Relaxed structures from a DFT study of Cl on As's site in GaAs (F-43m)

They can include metastable forms and reference structures, such as a clean host or a free molecule. Learned potentials proposed many of the starting structures, and made any amorphous part.

A periodic cell (As26ClGa27, charge +2), relaxed in r2SCAN:
54
Lattice="-8.502 0 8.502 0 8.502 8.502 -8.502 8.502 0" pbc="T T T"
Ga -5.657 2.837 2.841
Ga -2.83 5.683 2.857
Ga -0.193 3.05 3.04
Ga -5.548 8.376 2.959
As -4.247 4.256 4.253
As -7.111 7.077 4.268
As -9.928 9.896 4.277
Ga -2.821 2.868 5.676
Ga -11.331 5.679 5.674
Ga -5.644 5.683 5.669
Ga -0.008 5.683 5.683
Ga -8.483 8.519 5.703
Ga -2.824 8.482 5.678
Ga -5.66 11.328 5.704
As -7.126 4.28 7.066
As -9.918 7.099 7.085
As -4.249 7.094 7.1
As -12.724 9.899 7.074
As -7.073 9.926 7.105
As -9.901 12.757 7.103
Ga -5.453 3.064 8.295
Ga -0.115 8.371 8.386
Ga -8.491 5.718 8.513
Ga -2.818 5.683 8.493
Ga -11.301 8.518 8.522
Ga -5.662 8.509 8.512
Ga -8.492 11.338 8.514
Ga -2.857 11.331 8.511
Ga -5.665 14.146 8.52
As -9.932 4.278 9.88
As -12.736 7.08 9.896
As -7.075 7.103 9.929
Cl -15.58 9.759 9.944
As -9.901 9.925 9.932
As -4.253 9.925 9.924
As -7.074 12.744 9.928
As -12.72 12.778 9.969
As -9.917 15.577 9.96
Ga -5.664 5.711 11.34
Ga -8.491 8.51 11.342
Ga -2.853 8.516 11.331
Ga -11.3 11.328 11.344
Ga -8.485 14.144 11.336
As -7.076 9.926 12.749
As -9.903 7.095 12.755
As -12.738 9.946 12.767
As -15.536 12.778 12.786
As -9.914 12.765 12.764
As -12.741 15.601 12.766
Ga -8.494 11.328 14.145
Ga -5.671 8.518 14.151
As -9.917 9.954 15.59
As -12.743 12.765 15.592
As -15.544 15.579 15.589

A periodic cell (As26ClGa27), relaxed in r2SCAN:
54
Lattice="-8.502 0 8.502 0 8.502 8.502 -8.502 8.502 0" pbc="T T T"
Ga -8.017 8.236 0.482
Ga -6.175 8.251 2.33
Ga -11.326 8.496 2.838
Ga -0.175 3.198 3.033
As -4.259 4.265 4.242
As -7.173 7.041 4.23
As -9.905 9.947 4.24
Ga -5.656 5.736 5.617
Ga -5.637 11.228 5.597
Ga -2.833 2.864 5.668
Ga -0.005 5.73 5.731
Ga -14.164 8.495 5.676
Ga -8.503 8.506 5.666
As -7.125 4.343 7.01
As -9.948 7.103 7.058
As -4.238 7.101 7.085
As -12.763 9.948 7.098
As -7.084 9.907 7.083
As -9.905 12.761 7.099
Ga -5.468 3.199 8.325
Ga -8.508 5.731 8.494
Ga -2.772 5.731 8.495
Ga -11.341 8.508 8.502
Ga -5.66 8.5 8.503
Ga -2.743 11.228 8.49
Ga -8.496 11.327 8.508
As -12.774 7.044 9.835
As -9.991 4.342 9.878
As -7.076 7.094 9.928
As -9.921 9.908 9.92
As -4.237 9.907 9.928
As -7.08 12.736 9.923
As -12.645 12.851 9.968
As -9.899 15.533 10.006
Cl -15.447 10.839 10.057
Ga -11.384 5.736 11.348
Ga -8.5 8.5 11.344
Ga -5.667 11.326 11.336
Ga -5.65 5.714 11.354
Ga -11.41 11.228 11.366
Ga -8.573 14.032 11.408
As -12.91 9.74 12.596
As -9.917 7.101 12.768
As -7.074 9.906 12.766
As -9.959 12.607 12.811
As -12.714 15.596 12.789
As -15.537 12.85 12.862
Ga -11.317 8.565 14.188
Ga -11.33 14.105 14.175
Ga -8.513 11.229 14.257
As -12.693 12.607 15.549
As -15.495 15.53 15.606
As -9.714 9.746 15.79
Ga -14.094 14.033 16.935

A periodic cell (As26ClGa27, charge -2), relaxed in r2SCAN:
54
Lattice="-8.502 0 8.502 0 8.502 8.502 -8.502 8.502 0" pbc="T T T"
Ga -0.243 3.089 3.087
As -7.105 7.078 4.206
As -4.25 4.251 4.25
As -9.942 9.853 4.292
Ga -5.675 5.733 5.611
Ga -5.653 11.22 5.601
Ga -8.481 8.415 5.69
Ga -11.329 11.342 5.676
As -7.086 4.271 6.977
As -4.213 7.104 7.046
As -9.916 6.998 7.089
As -12.711 9.852 7.064
As -7.091 9.873 7.097
As -9.904 12.759 7.1
Ga -5.415 3.089 8.259
Ga -8.483 5.588 8.52
Ga -2.739 5.77 8.509
Ga -11.313 8.417 8.527
Ga -5.654 8.443 8.493
Ga -2.766 11.199 8.475
Ga -8.491 11.32 8.514
Ga -16.491 8.7 9.003
As -10.025 4.273 9.917
As -7.08 7.028 9.925
As -12.8 7.084 9.902
As -9.906 9.875 9.918
As -4.255 9.869 9.934
As -7.078 12.746 9.925
As -12.614 12.816 9.908
As -9.831 15.619 9.944
Cl -15.462 11.342 10.042
Ga -14.622 8.608 10.891
Ga -11.392 5.736 11.33
Ga -5.668 11.319 11.334
Ga -14.179 14.091 11.329
Ga -11.341 16.921 11.324
Ga -8.51 8.444 11.352
Ga -11.406 11.219 11.354
Ga -8.557 14.106 11.394
As -12.95 9.741 12.559
As -7.065 9.868 12.747
As -9.957 7.105 12.794
As -9.935 12.61 12.775
As -12.741 15.504 12.759
As -15.6 12.814 12.894
Ga -11.347 8.701 14.162
Ga -8.525 11.199 14.234
Ga -11.331 14.055 14.173
Ga -14.175 16.918 14.161
Ga -16.996 14.271 14.266
As -12.73 12.61 15.569
As -15.554 15.614 15.67
As -9.723 9.722 15.779
Ga -14.108 14.106 16.951

A periodic cell (As26ClGa27, charge -4), relaxed in r2SCAN:
54
Lattice="-8.502 0 8.502 0 8.502 8.502 -8.502 8.502 0" pbc="T T T"
Ga -8.398 8.72 0.641
Ga -6.329 8.721 2.746
Ga -5.679 2.85 2.854
As -9.744 9.876 4.06
As -4.22 4.306 4.213
As -7.19 6.99 4.348
Ga -2.568 2.876 5.392
Ga -5.693 5.676 5.67
Ga -8.611 8.437 5.7
Ga -14.186 8.49 5.754
As -12.444 9.967 6.782
As -9.88 12.815 7.039
As -7.115 4.268 7.089
As -4.261 7.12 7.078
As -7.135 9.914 7.065
As -9.967 7.013 7.162
Ga -5.186 3.174 8.024
Ga -14.182 5.749 8.519
Ga -2.841 5.684 8.502
Ga -11.429 8.475 8.531
Ga -5.692 8.531 8.511
Ga -8.533 11.352 8.499
Ga -11.259 2.874 8.561
Ga -8.562 5.591 8.618
Cl -14.473 9.823 8.865
As -7.105 7.088 9.94
As -9.959 9.91 9.928
As -12.738 12.783 9.937
As -7.124 12.777 9.947
As -12.914 7.214 10.029
As -4.245 9.913 9.958
As -10.019 15.504 9.996
As -9.82 4.145 10.103
Ga -16.476 10.689 10.809
Ga -11.358 5.739 11.201
Ga -8.55 8.488 11.382
Ga -11.456 11.231 11.389
Ga -14.268 14.105 11.393
Ga -8.616 14.101 11.431
Ga -11.377 16.941 11.424
As -12.942 9.804 12.712
As -15.753 12.671 12.657
As -9.962 7.084 12.794
As -7.096 9.912 12.792
As -9.996 12.631 12.831
As -12.819 15.523 12.805
Ga -14.227 11.383 14.094
Ga -11.339 8.633 14.164
Ga -11.402 14.097 14.24
Ga -16.865 14.255 14.191
Ga -8.558 11.231 14.291
As -12.819 12.694 15.659
As -15.673 15.731 15.747
As -9.878 9.797 15.774

A periodic cell (As26ClGa27, charge -3, atomic moments summing to 0.6 μB), relaxed in r2SCAN:
54
Lattice="-8.502 0 8.502 0 8.502 8.502 -8.502 8.502 0" pbc="T T T"
Ga -8.603 8.846 0.463
Ga -8.113 10.451 2.438
Ga -5.678 2.851 2.837
Ga -6.135 8.855 2.931
As -9.828 9.823 4.146
As -4.218 4.296 4.198
As -7.15 7.037 4.329
Ga -2.614 2.887 5.439
Ga -5.675 5.675 5.647
Ga -8.59 8.422 5.736
Ga -14.208 8.49 5.745
As -12.478 9.949 6.814
As -9.869 12.798 7.041
As -7.097 4.267 7.069
As -4.258 7.099 7.082
As -7.116 9.912 7.073
As -9.958 7.007 7.187
Ga -5.237 3.111 8.073
Ga -2.824 5.671 8.492
Ga -14.204 5.807 8.54
Ga -11.412 8.484 8.546
Ga -5.69 8.517 8.514
Ga -8.51 11.353 8.502
Ga -11.308 2.913 8.55
Ga -8.55 5.561 8.612
Cl -14.564 9.725 8.884
As -7.097 7.061 9.932
As -9.929 9.912 9.925
As -4.248 9.913 9.944
As -12.731 12.768 9.929
As -7.112 12.793 9.94
As -10.011 15.536 9.97
As -9.784 4.075 10.091
As -12.89 7.228 10.062
Ga -11.329 5.699 11.195
Ga -8.529 8.476 11.365
Ga -11.378 11.283 11.373
Ga -14.271 14.071 11.386
Ga -8.572 14.157 11.397
Ga -11.416 16.923 11.413
As -15.745 12.592 12.623
As -9.931 7.046 12.767
As -12.812 9.907 12.8
As -7.091 9.914 12.768
As -9.967 12.713 12.806
As -12.85 15.512 12.8
Ga -14.214 11.419 14.144
Ga -11.322 8.531 14.154
Ga -8.537 11.283 14.219
Ga -11.399 14.135 14.238
Ga -16.862 14.205 14.166
As -9.965 9.903 15.649
As -12.832 12.767 15.673
As -15.72 15.733 15.726

A periodic cell (As26ClGa27, charge -1, atomic moments summing to 0.6 μB), relaxed in r2SCAN:
54
Lattice="-8.502 0 8.502 0 8.502 8.502 -8.502 8.502 0" pbc="T T T"
Ga -8.01 8.485 0.484
Ga -6.142 8.44 2.362
Ga -0.21 3.159 3.061
As -4.253 4.26 4.247
As -7.141 7.057 4.217
As -9.919 9.906 4.263
Ga -5.663 5.74 5.614
Ga -5.648 11.226 5.593
Ga -2.83 2.85 5.672
Ga -8.492 8.459 5.676
As -7.107 4.315 6.997
As -9.935 7.052 7.072
As -4.224 7.109 7.067
As -12.74 9.908 7.085
As -7.088 9.893 7.086
As -9.906 12.764 7.098
Ga -5.441 3.161 8.292
Ga -8.494 5.671 8.508
Ga -2.749 5.76 8.501
Ga -11.329 8.463 8.514
Ga -5.654 8.482 8.498
Ga -2.753 11.222 8.48
Ga -8.496 11.325 8.508
As -10.004 4.315 9.895
As -12.786 7.06 9.867
As -7.077 7.072 9.927
As -9.917 9.894 9.918
As -4.242 9.896 9.931
As -7.081 12.74 9.922
As -12.626 12.849 9.937
As -9.857 15.582 9.971
Cl -15.393 11.101 10.109
Ga -11.387 5.739 11.342
Ga -5.667 11.327 11.335
Ga -14.163 14.167 11.343
Ga -11.328 16.964 11.329
Ga -8.504 8.482 11.35
Ga -11.413 11.226 11.356
Ga -8.565 14.072 11.397
As -12.938 9.738 12.568
As -9.934 7.108 12.781
As -7.069 9.895 12.762
As -9.949 12.611 12.789
As -12.726 15.558 12.776
As -15.569 12.846 12.88
Ga -11.336 8.63 14.169
Ga -8.521 11.223 14.247
Ga -11.333 14.08 14.173
Ga -14.172 16.962 14.176
Ga -8.501 5.757 14.255
As -12.716 12.611 15.557
As -15.528 15.577 15.646
As -9.719 9.74 15.784
Ga -14.105 14.072 16.943

A periodic cell (As26ClGa27, charge +1, atomic moments summing to 0.5 μB), relaxed in r2SCAN:
54
Lattice="-8.502 0 8.502 0 8.502 8.502 -8.502 8.502 0" pbc="T T T"
Ga -2.842 2.846 0.015
Ga -2.84 0.027 2.844
Ga -5.656 2.844 2.846
Ga -8.49 5.651 2.837
Ga -2.827 5.678 2.853
Ga -0.1 2.955 2.95
Ga -5.543 8.367 2.958
As -4.24 4.259 4.26
As -7.104 7.077 4.274
As -9.918 9.929 4.266
Ga -5.659 0.027 5.661
Ga -8.487 2.847 5.659
Ga -11.33 5.687 5.673
Ga -5.647 5.677 5.675
Ga -8.496 8.528 5.687
Ga -2.825 8.492 5.677
Ga -5.672 11.347 5.687
Ga -11.323 11.356 5.679
Ga -8.501 14.18 5.682
As -7.096 4.278 7.082
As -9.915 7.106 7.088
As -4.243 7.093 7.099
As -12.738 9.93 7.084
As -7.075 9.929 7.098
As -9.906 12.762 7.097
Ga -5.551 2.956 8.402
Ga -0.105 8.371 8.398
Ga -8.495 5.704 8.507
Ga -11.317 8.529 8.506
Ga -5.66 8.514 8.51
Ga -8.495 11.344 8.508
Ga -11.32 14.18 8.503
Ga -5.665 14.154 8.512
As -9.921 4.278 9.906
As -12.73 7.077 9.897
As -7.077 7.103 9.926
Cl -15.569 9.731 9.94
As -9.906 9.93 9.927
As -4.247 9.931 9.926
As -7.075 12.75 9.928
As -12.737 12.781 9.943
As -9.922 15.584 9.957
Ga -5.662 5.703 11.342
Ga -8.494 8.514 11.342
Ga -11.318 11.347 11.331
As -9.904 7.094 12.759
As -12.739 9.95 12.767
As -7.079 9.931 12.755
As -15.562 12.781 12.77
As -9.918 12.763 12.763
As -12.743 15.607 12.763
As -9.915 9.953 15.59
As -12.742 12.764 15.588
As -15.55 15.585 15.583

A periodic cell (As26ClGa27, charge +2), relaxed in r2SCAN:
54
Lattice="-8.502 0 8.502 0 8.502 8.502 -8.502 8.502 0" pbc="T T T"
Ga -2.827 5.645 2.859
Ga -0.144 2.966 2.996
Ga -5.523 8.338 2.992
As -4.242 4.218 4.253
As -7.111 7.047 4.275
As -9.918 9.862 4.275
Ga -5.634 5.649 5.667
Ga -11.329 5.658 5.683
Ga -8.483 8.487 5.713
Ga -2.821 8.45 5.672
Ga -11.317 11.334 5.67
Ga -5.662 11.309 5.711
Ga -8.51 14.15 5.677
As -7.116 4.251 7.067
As -9.917 7.072 7.098
As -4.244 7.064 7.097
As -12.723 9.868 7.075
As -7.07 9.895 7.109
As -9.899 12.722 7.098
Ga -5.452 3.03 8.306
Ga -0.138 8.341 8.372
Ga -8.489 5.682 8.515
Ga -11.304 8.495 8.527
Ga -5.657 8.478 8.514
Ga -8.489 11.31 8.514
Ga -2.858 11.31 8.513
Ga -5.672 14.121 8.521
Ga -11.314 14.154 8.487
As -9.925 4.242 9.888
As -12.738 7.052 9.898
As -7.072 7.07 9.929
As -9.895 9.897 9.932
As -4.248 9.894 9.926
As -7.073 12.716 9.931
Cl -15.607 9.796 9.977
As -12.711 12.753 9.97
As -9.918 15.548 9.964
Ga -8.487 8.48 11.342
Ga -2.852 8.486 11.338
Ga -11.29 11.306 11.344
Ga -5.657 11.306 11.341
Ga -8.482 14.115 11.338
Ga -14.161 14.183 11.344
As -9.901 7.062 12.752
As -12.729 9.934 12.778
As -7.076 9.898 12.751
As -15.537 12.743 12.779
As -9.915 12.744 12.77
As -12.741 15.572 12.772
Ga -8.489 11.307 14.142
Ga -5.671 8.491 14.155
As -9.924 9.935 15.58
As -12.743 12.743 15.596
As -15.548 15.554 15.589

A periodic cell (As26ClGa27, charge +2), relaxed in r2SCAN:
54
Lattice="-8.502 0 8.502 0 8.502 8.502 -8.502 8.502 0" pbc="T T T"
Ga -2.845 5.66 2.867
Ga -5.525 8.359 2.963
Ga -0.241 3.082 3.087
As -4.261 4.234 4.26
As -7.104 7.065 4.266
As -9.94 9.882 4.288
Ga -2.849 2.845 5.691
Ga -11.336 5.671 5.668
Ga -5.651 5.655 5.686
Ga -8.48 8.503 5.701
Ga -2.834 8.464 5.684
Ga -5.669 11.311 5.713
Ga -8.525 14.166 5.694
As -7.125 4.245 7.085
As -9.919 7.083 7.082
As -4.258 7.077 7.107
As -12.74 9.872 7.082
As -7.082 9.91 7.111
As -9.918 12.733 7.108
Ga -5.528 2.953 8.374
Ga -0.133 8.343 8.355
Ga -8.501 5.693 8.511
Ga -11.309 8.495 8.518
Ga -5.676 8.489 8.518
Ga -8.504 11.32 8.519
Ga -2.875 11.32 8.514
Ga -5.676 14.127 8.523
Ga -11.34 14.159 8.499
As -9.949 4.263 9.886
As -12.737 7.053 9.899
As -7.093 7.083 9.932
Cl -15.48 9.795 9.857
As -9.915 9.907 9.933
As -4.265 9.909 9.925
As -7.084 12.729 9.931
As -12.741 12.751 9.968
As -9.925 15.569 9.959
Ga -5.676 5.689 11.338
Ga -8.508 8.493 11.346
Ga -2.859 8.507 11.33
Ga -11.31 11.32 11.345
Ga -5.673 11.32 11.346
Ga -8.487 14.14 11.334
As -9.916 7.073 12.762
As -12.74 9.936 12.777
As -7.094 9.911 12.753
As -15.545 12.766 12.8
As -9.921 12.759 12.757
As -12.75 15.584 12.756
Ga -5.676 8.502 14.144
Ga -8.508 11.324 14.148
As -9.933 9.945 15.591
As -12.749 12.756 15.588
As -15.545 15.556 15.581

A periodic cell (As26ClGa27), relaxed in r2SCAN:
54
Lattice="-8.502 0 8.502 0 8.502 8.502 -8.502 8.502 0" pbc="T T T"
Ga -2.806 2.799 0.038
Ga -5.656 5.644 0.022
Ga -2.812 5.665 2.871
Ga -5.497 8.282 3.152
Ga -8.69 11.494 3.187
As -4.229 4.224 4.263
As -7.111 6.945 4.32
As -9.985 9.833 4.327
Ga -5.626 5.628 5.71
Ga -8.478 8.457 5.703
Ga -11.312 11.336 5.7
Ga -5.644 11.29 5.745
Ga -2.751 8.442 5.785
Ga -8.495 14.207 5.778
As -7.124 4.256 7.019
As -12.703 9.854 6.995
As -9.928 7.034 7.091
As -4.214 7.019 7.146
As -7.072 9.87 7.128
As -9.918 12.742 7.143
Ga -7.73 0.703 8.164
Ga -5.927 2.527 8.232
Ga -8.478 5.651 8.502
Ga -11.318 8.497 8.487
Ga -5.633 8.46 8.528
Ga -8.488 11.313 8.521
Ga -11.354 14.091 8.629
As -9.804 15.649 9.749
As -12.953 12.504 9.803
As -7.072 7.049 9.934
As -12.742 7.087 9.933
As -9.914 9.888 9.928
As -4.215 9.877 9.945
As -7.08 12.741 9.933
As -9.883 4.228 9.954
Cl -15.786 9.678 10.773
Ga -8.583 14.193 11.247
Ga -11.252 16.884 11.245
Ga -8.479 8.489 11.348
Ga -11.406 11.303 11.281
Ga -5.651 11.316 11.33
Ga -14.167 14.051 11.274
As -12.715 15.489 12.644
As -9.966 12.735 12.664
As -9.881 7.072 12.792
As -7.061 9.907 12.756
As -12.667 9.891 12.869
As -15.545 12.781 12.878
Ga -8.562 11.369 14.089
Ga -11.331 14.13 14.138
Ga -14.074 16.915 14.054
As -9.847 9.941 15.626
As -12.711 12.736 15.626
As -15.482 15.615 15.584

A periodic cell (As26ClGa27, charge -2), relaxed in r2SCAN:
54
Lattice="-8.502 0 8.502 0 8.502 8.502 -8.502 8.502 0" pbc="T T T"
Ga -0.186 0.344 0.342
Ga -8.155 10.23 2.478
Ga -5.679 2.849 2.829
Ga -6.006 8.862 3.007
As -4.22 4.287 4.196
As -9.874 9.809 4.194
As -7.139 7.056 4.312
Ga -2.644 2.896 5.469
Ga -5.664 5.68 5.639
Ga -8.58 8.429 5.749
Ga -14.215 8.499 5.734
As -12.504 9.947 6.838
As -9.871 12.786 7.047
As -7.093 4.281 7.066
As -4.262 7.094 7.089
As -7.107 9.919 7.075
As -9.953 7.017 7.189
Ga -5.275 3.089 8.111
Ga -2.822 5.67 8.487
Ga -14.209 5.816 8.544
Ga -11.395 8.499 8.545
Ga -5.692 8.52 8.517
Ga -8.502 11.35 8.503
Ga -11.332 2.936 8.555
Ga -8.554 5.573 8.613
Cl -14.612 9.649 8.889
As -7.093 7.063 9.931
As -9.92 9.92 9.926
As -4.251 9.918 9.938
As -12.733 12.773 9.934
As -7.104 12.794 9.932
As -10.001 15.549 9.966
As -9.779 4.061 10.079
As -12.861 7.219 10.06
Ga -11.305 5.681 11.223
Ga -8.517 8.484 11.355
Ga -11.346 11.311 11.363
Ga -14.277 14.079 11.393
Ga -8.55 14.164 11.376
Ga -11.433 16.929 11.408
As -15.735 12.568 12.619
As -9.92 7.054 12.759
As -7.09 9.921 12.761
As -12.756 9.959 12.838
As -9.956 12.749 12.799
As -12.856 15.518 12.798
Ga -16.891 14.175 14.14
Ga -11.325 8.502 14.162
Ga -8.522 11.314 14.191
Ga -14.213 11.441 14.169
Ga -11.394 14.161 14.234
As -9.999 9.957 15.599
As -12.827 12.799 15.672
As -15.73 15.711 15.698

A periodic cell (As26ClGa27, charge -2), relaxed in r2SCAN:
54
Lattice="-8.502 0 8.502 0 8.502 8.502 -8.502 8.502 0" pbc="T T T"
Ga -0.226 3.067 3.076
As -4.245 4.236 4.243
As -7.1 7.09 4.171
As -9.938 9.829 4.274
Ga -5.654 5.753 5.572
Ga -5.604 11.172 5.622
Ga -8.475 8.4 5.677
Ga -11.327 11.312 5.663
Ga -8.476 14.186 5.727
As -7.047 4.306 6.95
As -9.912 6.992 7.086
As -4.19 7.071 7.062
As -12.716 9.832 7.056
As -7.074 9.84 7.098
As -9.899 12.711 7.097
Ga -5.415 3.069 8.265
Ga -8.479 5.58 8.512
Ga -11.317 8.404 8.524
Ga -5.637 8.415 8.499
Ga -2.729 11.189 8.505
Ga -8.477 11.284 8.514
Ga -11.269 14.188 8.518
Ga -16.504 8.561 8.98
Cl -7.264 2.793 9.727
As -10.04 4.306 9.943
As -7.063 6.998 9.928
As -12.825 7.095 9.899
As -9.89 9.841 9.922
As -4.234 9.843 9.934
As -12.63 12.729 9.945
As -7.068 12.714 9.925
As -9.856 15.544 9.94
Ga -14.636 8.681 10.869
Ga -11.417 5.755 11.338
Ga -5.653 11.29 11.333
Ga -14.164 14.061 11.331
Ga -11.334 16.881 11.321
Ga -8.488 8.416 11.357
Ga -11.37 11.169 11.393
Ga -8.54 14.075 11.399
As -12.894 9.687 12.604
As -9.926 7.072 12.803
As -7.05 9.845 12.756
As -9.905 12.58 12.795
As -12.727 15.465 12.763
As -15.553 12.729 12.864
Ga -11.278 8.661 14.214
Ga -11.311 14.026 14.181
Ga -14.166 16.882 14.158
Ga -8.481 11.189 14.261
As -12.7 12.582 15.587
As -15.548 15.539 15.632
As -9.674 9.705 15.817
Ga -14.094 14.076 16.957

A periodic cell (As26ClGa27, charge -2), relaxed in r2SCAN:
54
Lattice="-8.502 0 8.502 0 8.502 8.502 -8.502 8.502 0" pbc="T T T"
Cl -8.052 9.595 2.407
Ga -5.646 2.824 2.838
Ga -8.443 5.8 2.809
Ga -11.247 8.455 2.8
Ga -2.837 5.658 2.856
Ga -0.359 3.047 3.232
As -6.908 7.188 4.149
As -4.274 4.26 4.297
As -10.127 9.906 4.503
Ga -11.252 5.628 5.627
Ga -8.423 8.457 5.616
Ga -8.44 2.902 5.683
Ga -5.755 5.658 5.701
Ga -2.821 8.474 5.695
Ga -5.618 11.286 5.674
Ga -8.489 14.165 5.717
Ga -11.484 11.372 5.858
As -9.792 6.989 7.063
As -4.225 7.024 7.097
As -12.758 9.792 7.135
As -7.055 9.89 7.096
As -6.91 4.045 7.222
As -9.926 12.76 7.154
Ga -8.055 0.426 8.32
Ga -11.222 8.402 8.443
Ga -8.373 5.545 8.466
Ga -14.101 5.643 8.476
Ga -5.626 8.457 8.501
Ga -8.465 11.325 8.521
Ga -2.796 11.289 8.497
Ga -11.339 14.156 8.628
Ga -14.427 10.379 8.835
As -12.857 12.546 9.807
As -9.787 15.689 9.785
As -9.915 4.25 9.927
As -12.666 7.041 9.881
As -7.051 7.033 9.924
As -9.896 9.893 9.915
As -4.219 9.89 9.931
As -7.047 12.774 9.922
Ga -13.966 8.897 10.953
Ga -8.459 8.491 11.332
Ga -11.305 11.403 11.321
Ga -14.106 14.053 11.259
As -9.811 12.776 12.692
As -12.69 15.49 12.672
As -9.889 7.069 12.762
As -12.649 9.931 12.767
As -7.038 9.893 12.771
As -15.559 12.75 12.801
Ga -14.07 16.907 14.098
As -9.887 9.93 15.529
As -15.508 15.548 15.546
As -12.69 12.725 15.568

A periodic cell (As63ClGa64, charge -2), relaxed in r2SCAN:
128
Lattice="-11.336 0 11.336 0 11.336 11.336 -11.336 11.336 0" pbc="T T T"
Ga -5.663 2.856 2.831
Ga -8.509 5.712 2.827
Ga -11.387 8.508 2.879
Ga -0.236 3.163 3.073
As -7.09 7.129 4.246
As -9.919 9.936 4.215
As -4.254 4.285 4.257
As -12.755 12.74 4.26
Ga -8.528 8.561 5.64
Ga -5.66 0.02 5.675
Ga -8.504 2.856 5.673
Ga -2.828 2.862 5.67
Ga -11.343 5.663 5.696
Ga -5.671 5.716 5.664
Ga -11.3 11.308 5.663
As -7.088 9.978 7.044
As -7.079 4.285 7.081
As -9.929 7.137 7.061
As -4.253 7.136 7.084
As -12.762 9.934 7.082
As -15.584 12.787 7.088
As -9.926 12.777 7.075
As -12.759 15.629 7.096
Ga -8.493 5.759 8.446
Ga -5.667 2.862 8.508
Ga -14.167 5.66 8.505
Ga -2.829 5.727 8.508
Ga -11.345 8.518 8.502
Ga -5.655 8.594 8.485
Ga -14.174 11.351 8.498
Ga -8.501 11.363 8.489
Ga -11.334 14.196 8.499
As -9.927 4.349 9.815
As -12.753 7.095 9.919
As -7.065 7.149 9.897
As -15.589 9.934 9.911
As -9.923 9.945 9.914
As -4.214 9.982 9.915
As -18.411 12.74 9.917
As -12.758 12.777 9.914
As -7.079 12.78 9.91
As -15.577 15.629 9.914
As -9.923 15.616 9.918
As -12.745 18.476 9.927
Ga -8.264 3.163 11.1
Ga -16.976 5.663 11.329
Ga -11.324 5.686 11.347
Ga -5.59 5.785 11.323
Ga -19.792 8.508 11.286
Ga -14.17 8.518 11.328
Ga -8.497 8.531 11.33
Ga -11.336 11.362 11.336
Ga -5.657 11.362 11.332
Ga -14.174 14.196 11.338
Ga -8.494 14.196 11.326
Ga -11.329 17.053 11.343
Ga -2.787 8.589 11.361
Ga -17.009 11.309 11.373
Ga -22.197 11.51 11.805
As -12.856 4.35 12.744
As -15.612 7.137 12.744
As -12.758 9.945 12.75
As -15.597 12.777 12.747
As -12.754 15.617 12.749
As -18.301 15.719 12.745
As -12.688 21.304 12.746
As -9.919 7.117 12.753
As -18.458 9.939 12.754
As -7.081 9.946 12.757
As -9.92 12.788 12.752
As -4.241 12.774 12.759
As -7.084 15.613 12.756
As -15.546 18.5 12.762
As -9.918 18.473 12.754
Cl -21.143 14.147 12.865
Ga -20.284 11.434 13.727
Ga -17.033 8.563 14.145
Ga -2.819 11.313 14.134
Ga -8.511 5.691 14.161
Ga -14.226 5.758 14.179
Ga -11.341 8.532 14.176
Ga -5.664 8.526 14.181
Ga -14.183 11.363 14.172
Ga -8.503 11.363 14.169
Ga -17.066 14.134 14.189
Ga -11.346 14.196 14.178
Ga -14.198 17.007 14.173
As -18.621 12.67 15.387
As -12.775 7.149 15.607
As -9.915 9.946 15.591
As -15.628 9.979 15.584
As -12.761 12.78 15.594
As -7.079 12.776 15.592
As -15.618 15.576 15.572
As -9.916 15.613 15.588
As -18.419 18.44 15.588
As -12.774 18.387 15.609
As -15.579 21.277 15.598
As -21.264 15.718 15.709
Ga -17.099 11.476 16.91
Ga -19.819 14.134 16.942
Ga -8.49 8.526 17.007
Ga -14.187 8.594 17.019
Ga -11.339 11.362 17.016
Ga -14.195 14.19 17.018
Ga -17.008 17.003 17
Ga -14.171 19.834 17.005
Ga -11.35 5.784 17.083
As -15.603 12.76 18.405
As -9.912 12.774 18.431
As -18.437 15.576 18.39
As -12.745 15.568 18.446
As -15.586 18.42 18.422
As -18.409 21.277 18.428
As -12.757 9.982 18.459
As -21.246 18.499 18.461
Ga -16.991 14.19 19.813
Ga -19.835 17.007 19.81
Ga -17.003 19.834 19.837
Ga -11.31 8.588 19.885
Ga -14.104 11.488 19.904
Ga -11.371 14.119 19.892
Ga -19.872 22.648 19.852
As -18.399 18.387 21.235
As -15.562 15.568 21.262
As -21.259 21.301 21.317
As -12.568 12.654 21.439
Ga -14.115 14.118 22.636
